Relaxed structures: ZrTiAs2Te2

In ZrTiAs2Te2, a fraction x of the Te atoms was replaced by Se. Every composition used one cell of 12 atoms with 4 of these sites, and the atoms and the lattice relaxed.

ZrTiAs2Te2 (Imm2), relaxed in r2SCAN (VASP):
{"group": "Imm2", "cell": {"a": 3.669, "b": 5.352, "c": 13.271}, "sites": [["As", "4d", 0, 0.2456, 0.6249], ["Te", "2b", 0, 0.5, 0.3247], ["Te", "2b", 0, 0.5, 0.9037], ["Ti", "2a", 0, 0, 0.2378], ["Zr", "2a", 0, 0, 0.0004]]}

Zr2Ti2As4Te3Se (C2), relaxed in PBEsol (GPAW):
{"group": "C2", "cell": {"a": 6.366, "b": 12.921, "c": 6.368, "beta": 111.59}, "sites": [["As", "4c", 0.1287, 0.374, 0.872], ["As", "4c", 0.1291, 0.8759, 0.3705], ["Se", "2b", 0, 0.5787, 0.5], ["Te", "2a", 0, 0.071, 0], ["Te", "2a", 0, 0.6551, 0], ["Te", "2b", 0, 0.1559, 0.5], ["Ti", "4c", 0.2442, 0.4892, 0.2551], ["Zr", "4c", 0.2449, 0.747, 0.7458]]}

ZrTiAs2TeSe (Imm2), relaxed in r2SCAN (VASP):
{"group": "Imm2", "cell": {"a": 3.619, "b": 5.291, "c": 12.929}, "sites": [["As", "4d", 0, 0.2424, 0.6248], ["Se", "2b", 0, 0.5, 0.3288], ["Te", "2b", 0, 0.5, 0.9043], ["Ti", "2a", 0, 0, 0.2403], ["Zr", "2a", 0, 0, 0.9934]]}

ZrTiAs2TeSe (Imm2), relaxed in PBEsol (GPAW):
{"group": "Imm2", "cell": {"a": 3.553, "b": 5.243, "c": 12.754}, "sites": [["As", "4d", 0, 0.2585, 0.375], ["Se", "2a", 0, 0, 0.6735], ["Te", "2a", 0, 0, 0.0938], ["Ti", "2b", 0, 0.5, 0.7597], ["Zr", "2b", 0, 0.5, 0.0064]]}

Zr2Ti2As4TeSe3 (C2), relaxed in PBEsol (GPAW):
{"group": "C2", "cell": {"a": 6.274, "b": 12.568, "c": 6.276, "beta": 111.29}, "sites": [["As", "4c", 0.1274, 0.3743, 0.8675], ["As", "4c", 0.1315, 0.8762, 0.3735], ["Se", "2a", 0, 0.0739, 0], ["Se", "2a", 0, 0.6516, 0], ["Se", "2b", 0, 0.5752, 0.5], ["Te", "2b", 0, 0.1599, 0.5], ["Ti", "4c", 0.2444, 0.4948, 0.2445], ["Zr", "4c", 0.2419, 0.7408, 0.7573]]}

ZrTiAs2Se2 (Imm2), relaxed in r2SCAN (VASP):
{"group": "Imm2", "cell": {"a": 3.593, "b": 5.159, "c": 12.561}, "sites": [["As", "4d", 0, 0.241, 0.625], ["Se", "2b", 0, 0.5, 0.3257], ["Se", "2b", 0, 0.5, 0.9028], ["Ti", "2a", 0, 0, 0.2496], ["Zr", "2a", 0, 0, 0.9882]]}

ZrTiAs2Se2 (Imm2), relaxed in PBEsol (GPAW):
{"group": "Imm2", "cell": {"a": 3.523, "b": 5.125, "c": 12.401}, "sites": [["As", "4d", 0, 0.2409, 0.6253], ["Se", "2b", 0, 0.5, 0.3229], ["Se", "2b", 0, 0.5, 0.9052], ["Ti", "2a", 0, 0, 0.2493], ["Zr", "2a", 0, 0, 0.9884]]}
